Crystal record: KAuI2 (P63/mmc)

This crystal was built from KAuCl2 (P63/mmc) by replacing Cl by I.

We optimised the atoms and lattice with plane-wave HSE06 in our DFT code, keeping the symmetry. For comparison we relaxed it with r2SCAN (our DFT code) and the hybrid HISS+SOC (our DFT code).

Computing times, on virtual CPUs of a shared AMD EPYC server
Method | k-points | One run
HSE06 (our DFT code) | 6×6×2 | 45 s on 6 CPUs
HSE06 (VASP) | 3×3×1 | not given
r2SCAN (our DFT code) | 6×6×2 | 52 s on 1 CPU
rSCAN (GPAW) | 6×6×2 | not given
MS0 (VASP) | 6×6×2 | not given
HISS+SOC (our DFT code) | 3×3×1 | 98 s on 4 CPUs
One run is the wall time to compute the 8-atom cell from scratch, at fixed geometry with those k-points, plus any analysis of its bands, orbitals and charges, which differs between methods. Semilocal runs correct the energies, forces and stresses of HSE06 (VASP) and HISS+SOC (our DFT code) for a coarse k-mesh, and a single run's time leaves them out.

The formation energy's elemental references include the I2 molecule. HISS is a doubly range-separated hybrid on PBE, with exact exchange only at middle range.

data_KAuI2
_symmetry_space_group_name_H-M 'P63/mmc'
_symmetry_Int_Tables_number 194
_cell_length_a 5.657
_cell_length_b 5.657
_cell_length_c 16.381
_cell_angle_alpha 90
_cell_angle_beta 90
_cell_angle_gamma 120
loop_
_atom_site_label
_atom_site_fract_x
_atom_site_fract_y
_atom_site_fract_z
I1 0.3333 0.6667 0.0938
K1 0 0 0
Au1 0.3333 0.6667 0.25

K has 6 I at 3.61 Å.

At 0 K, HSE06 finds no imaginary vibration at the zone centre, though r2SCAN finds a vibration that is very soft or unstable.

Property | Method and value
Band gap (eV) | HSE06 gives 4.11, r2SCAN gives 3.42, HISS+SOC gives 4.19
Formation energy (eV/atom) | HSE06 gives −0.943, r2SCAN gives −0.940
Volume per atom (Å³) | HSE06 gives 56.74, r2SCAN gives 54.80, HISS+SOC gives 55.99
Bulk modulus (GPa) | HISS+SOC gives 7
Harmonic-mean electron mass (m_e) | r2SCAN gives 0.510, HISS+SOC gives 0.484
Harmonic-mean hole mass (m_e) | r2SCAN gives 1.39, HISS+SOC gives 1.19

In HSE06 the gap is direct; the valence edge is mainly I p and Au d; the conduction edge is mainly I s, Au s and Au d.